Relaxed structures: In4GaBAs6

In In4GaBAs6, one B atom in 4 was replaced by Al, Si or Ge. All runs used one cell of 48 atoms, in which the atoms and the lattice relaxed.

Al substituting for B in In4GaBAs6 (P1), 1 in 4, relaxed in r2SCAN:
48
Lattice="-7.2373 2.0601 -8.0508 9.1315 6.1719 0.0384 1.895 -8.2274 -8.0075" pbc="T T T"
In 0.597 -2.058 -14.754
As 2.189 0.011 -14.548
In -3 -4.116 -13.486
As -1.375 -2.108 -13.043
Ga -6.259 -2.054 -12.059
Ga 2.892 0.01 -12.136
As 4.168 -2.053 -11.742
As 4.172 2.066 -11.73
In -0.471 -6.164 -10.561
In -0.403 -2.093 -10.614
In -0.465 2.104 -10.638
As 1.109 0.021 -10.376
As 1.152 -4.146 -10.06
As 1.157 4.126 -10.077
In 5.071 -2.112 -9.309
In -4.076 0.003 -9.33
In 5.097 2.131 -9.304
As 6.636 -4.142 -8.994
As -2.462 -2.012 -9.029
As 6.552 0.001 -8.973
As -2.509 2.051 -9.017
B 1.855 -4.229 -8.003
B 10.954 -2.044 -7.975
Al 1.872 0.009 -8.013
B 1.857 4.219 -8.01
As 2.93 -6.224 -7.745
As 3.011 -2.34 -7.713
As 3.018 2.351 -7.728
As 2.93 6.221 -7.744
In -1.317 -2.094 -6.709
In 7.809 0.006 -6.705
In -1.333 2.1 -6.706
As 0.31 -4.14 -6.496
As 0.316 4.133 -6.5
As 0.144 0.007 -6.255
In 4.287 -2.118 -5.398
In 4.255 2.117 -5.408
In 4.265 6.171 -5.434
As 5.793 0.018 -5.035
As -3.317 2.074 -5.011
As 5.853 4.125 -4.955
Ga 0.977 4.109 -4.01
Ga 0.936 0.003 -3.894
As 2.275 -2.052 -3.716
As 2.27 2.051 -3.709
In 6.832 4.109 -2.522
As -0.777 0.013 -2.025
In 3.167 2.045 -1.277

Al substituting for B in In4GaBAs6 (P1), 1 in 4, relaxed in PBEsol:
48
Lattice="-7.2111 2.0505 -8.0364 9.1043 6.1408 0.0326 1.8919 -8.1824 -7.995" pbc="T T T"
In 0.599 -2.043 -14.735
As 2.198 0.016 -14.538
In -2.986 -4.093 -13.472
As -1.355 -2.099 -13.017
Ga 2.891 0.014 -12.13
Ga -6.245 -2.04 -12.04
As 4.168 -2.042 -11.73
As 4.173 2.061 -11.716
In -0.39 -2.083 -10.591
In -0.462 2.102 -10.622
In -0.477 -6.127 -10.539
As 1.12 0.029 -10.366
As 1.168 4.11 -10.051
As 1.162 -4.13 -10.03
In 5.039 -2.102 -9.293
In -4.075 0.003 -9.314
In 5.074 2.129 -9.288
As 6.618 -4.116 -8.985
As -2.447 -1.995 -9.015
As 6.523 0.002 -8.959
As -2.499 2.039 -9.002
B 1.854 -4.228 -7.988
B 10.93 -2.033 -7.966
Al 1.881 0.011 -8.001
B 1.855 4.222 -8
As 2.911 -6.2 -7.735
As 2.987 -2.355 -7.701
As 2.997 2.369 -7.721
As 2.908 6.202 -7.738
In -1.302 -2.086 -6.704
In 7.784 0.009 -6.701
In -1.32 2.094 -6.702
As 0.326 -4.125 -6.491
As 0.331 4.118 -6.498
As 0.156 0.01 -6.238
In 4.278 -2.109 -5.401
In 4.242 2.112 -5.415
In 4.258 6.14 -5.441
As 5.78 0.022 -5.031
As -3.295 2.064 -5.004
As 5.85 4.105 -4.955
Ga 0.965 4.089 -4.007
Ga 0.929 0.005 -3.876
As 2.276 -2.041 -3.715
As 2.273 2.042 -3.708
In 6.811 4.089 -2.524
As -0.772 0.017 -2.006
In 3.148 2.034 -1.275

Si substituting for B in In4GaBAs6 (P1), 1 in 4, relaxed in r2SCAN:
48
Lattice="-7.217 2.0705 -8.0299 9.1072 6.2097 0.0389 1.8881 -8.276 -7.9871" pbc="T T T"
In 0.58 -2.06 -14.711
As 2.175 0.008 -14.502
In -2.975 -4.142 -13.452
As -1.378 -2.101 -12.988
Ga 2.891 0.006 -12.077
Ga -6.251 -2.071 -12.031
As 4.153 -2.07 -11.71
As 4.156 2.077 -11.704
In -0.447 2.128 -10.569
In -0.472 -6.211 -10.542
In -0.401 -2.12 -10.55
As 1.113 0.014 -10.238
As 1.143 -4.19 -10.036
As 1.149 4.172 -10.048
In 5.043 -2.108 -9.275
In -4.078 0.005 -9.307
In 5.063 2.119 -9.274
As 6.595 -4.158 -8.971
As -2.491 -2.036 -9.01
As -2.525 2.067 -9
As 6.531 -0.001 -8.948
B 1.842 -4.312 -7.982
B 10.936 -2.056 -7.95
Si 1.994 0.003 -7.958
B 1.848 4.296 -7.987
As 2.909 -6.273 -7.723
As 2.966 -2.375 -7.697
As 2.977 2.385 -7.707
As 2.906 6.274 -7.728
In -1.294 -2.119 -6.721
In 7.782 -0.006 -6.678
In -1.307 2.127 -6.718
As 0.301 -4.184 -6.482
As 0.308 4.178 -6.485
As 0.194 0.007 -6.339
In 4.271 -2.111 -5.389
In 4.266 2.118 -5.401
In 4.254 6.213 -5.432
As 5.789 0.009 -4.99
As -3.292 2.074 -5.014
As 5.845 4.161 -4.964
Ga 0.967 4.135 -4.004
Ga 0.952 0.006 -3.913
As 2.257 -2.068 -3.717
As 2.264 2.069 -3.718
In 6.802 4.148 -2.522
As -0.776 0.014 -2.033
In 3.144 2.064 -1.278

Si substituting for B in In4GaBAs6 (P1), 1 in 4, relaxed in PBEsol:
48
Lattice="-7.1741 2.0629 -7.9991 9.0603 6.186 0.032 1.8834 -8.2431 -7.9618" pbc="T T T"
In 0.585 -2.05 -14.666
As 2.178 0.009 -14.468
In -2.946 -4.126 -13.412
As -1.356 -2.093 -12.938
Ga -6.212 -2.062 -11.988
Ga 2.884 0.006 -12.048
As 4.147 -2.061 -11.678
As 4.148 2.069 -11.671
In -0.469 -6.185 -10.501
In -0.384 -2.114 -10.503
In -0.434 2.124 -10.525
As 1.122 0.017 -10.206
As 1.154 -4.18 -9.992
As 1.158 4.162 -10.004
In -4.061 0.004 -9.274
In 5.004 -2.098 -9.238
In 5.029 2.111 -9.239
As -2.478 -2.028 -8.981
As -2.512 2.058 -8.97
As 6.558 -4.139 -8.948
As 6.493 -0.001 -8.921
B 1.838 -4.32 -7.957
B 1.842 4.304 -7.962
B 10.886 -2.05 -7.931
Si 1.998 0.007 -7.931
As 2.884 -6.259 -7.7
As 2.931 -2.378 -7.673
As 2.945 2.391 -7.685
As 2.881 6.26 -7.706
In -1.271 -2.112 -6.706
In 7.747 -0.004 -6.664
In -1.285 2.123 -6.702
As 0.317 -4.172 -6.468
As 0.323 4.17 -6.472
As 0.202 0.009 -6.317
In 4.257 -2.103 -5.385
In 4.253 2.11 -5.399
In 4.244 6.188 -5.425
As 5.768 0.009 -4.973
As -3.262 2.066 -4.998
As 5.83 4.144 -4.956
Ga 0.965 4.12 -3.992
Ga 0.944 0.007 -3.894
As 2.252 -2.058 -3.712
As 2.262 2.061 -3.713
In 6.766 4.133 -2.516
As -0.77 0.016 -2.013
In 3.119 2.056 -1.275

Ge substituting for B in In4GaBAs6 (P1), 1 in 4, relaxed in r2SCAN:
48
Lattice="-7.2237 2.0755 -8.0404 9.1135 6.216 0.0386 1.8908 -8.2859 -7.9957" pbc="T T T"
In 0.582 -2.063 -14.731
As 2.17 0.012 -14.528
In -2.984 -4.151 -13.464
As -1.37 -2.125 -13.001
Ga 2.879 0.011 -12.108
Ga -6.257 -2.072 -12.046
As 4.144 -2.069 -11.726
As 4.153 2.08 -11.72
In -0.383 -2.127 -10.57
In -0.465 2.141 -10.609
In -0.49 -6.218 -10.544
As 1.092 0.028 -10.323
As 1.151 4.174 -10.066
As 1.144 -4.206 -10.041
In 5.054 -2.142 -9.296
In -4.076 0.009 -9.324
In 5.084 2.152 -9.299
As -2.469 -2.02 -9.027
As 6.507 -0.003 -8.954
As -2.522 2.071 -9.011
B 1.854 -4.34 -7.984
B 10.944 -2.057 -7.959
Ge 2.033 0.016 -7.963
B 1.856 4.319 -7.996
As 2.918 -6.302 -7.729
As 3.011 -2.498 -7.694
As 3.029 2.508 -7.709
As 2.913 6.303 -7.737
In -1.298 -2.125 -6.723
In 7.776 -0.006 -6.689
In -1.318 2.136 -6.718
As 0.298 -4.196 -6.487
As 0.308 4.186 -6.494
As 0.149 0.011 -6.299
In 4.277 -2.148 -5.38
In 4.263 2.15 -5.393
In 4.252 6.223 -5.431
As 5.762 0.012 -5.019
As -3.304 2.081 -5.012
As 5.854 4.177 -4.959
Ga 0.964 4.138 -4.008
Ga 0.934 0.008 -3.908
As 2.251 -2.067 -3.72
As 2.257 2.07 -3.719
In 6.823 4.151 -2.526
As -0.783 0.022 -2.026
In 3.15 2.061 -1.283
As 4.727 4.107 -0.993

Ge substituting for B in In4GaBAs6 (P1), 1 in 4, relaxed in PBEsol:
48
Lattice="-7.169 2.0749 -7.9887 9.0498 6.2139 0.0335 1.8794 -8.2796 -7.9459" pbc="T T T"
In 0.573 -2.056 -14.639
As 2.156 0.016 -14.452
In -2.945 -4.147 -13.377
As -1.354 -2.117 -12.898
Ga -6.211 -2.072 -11.969
Ga 2.858 0.016 -12.043
As 4.119 -2.064 -11.653
As 4.131 2.08 -11.646
In -0.506 -6.215 -10.472
In -0.339 -2.119 -10.478
In -0.442 2.142 -10.54
As 1.111 0.039 -10.244
As 1.145 -4.227 -9.964
As 1.153 4.19 -9.997
In -4.042 0.008 -9.264
In 4.972 -2.147 -9.205
In 5.023 2.164 -9.211
As -2.446 -2.021 -8.974
As -2.502 2.07 -8.954
As 6.563 -4.165 -8.943
As 6.426 -0.005 -8.9
B 1.855 4.4 -7.95
B 1.853 -4.419 -7.929
B 10.875 -2.056 -7.913
Ge 2.123 0.025 -7.902
As 2.884 -6.337 -7.68
As 2.953 2.575 -7.67
As 2.877 6.338 -7.697
As 2.922 -2.562 -7.645
In -1.243 -2.117 -6.693
In 7.707 -0.01 -6.651
In -1.265 2.134 -6.685
As 0.304 -4.22 -6.453
As 0.319 4.208 -6.461
As 0.189 0.015 -6.275
In 4.239 -2.158 -5.377
In 4.235 2.161 -5.4
In 4.233 6.219 -5.405
As 5.701 0.009 -4.99
As -3.264 2.076 -4.996
As 5.83 4.175 -4.952
Ga 0.957 4.137 -3.983
Ga 0.919 0.013 -3.883
As 2.231 -2.064 -3.704
As 2.248 2.07 -3.707
In 6.776 4.154 -2.523
As -0.784 0.027 -2.005
In 3.128 2.061 -1.274
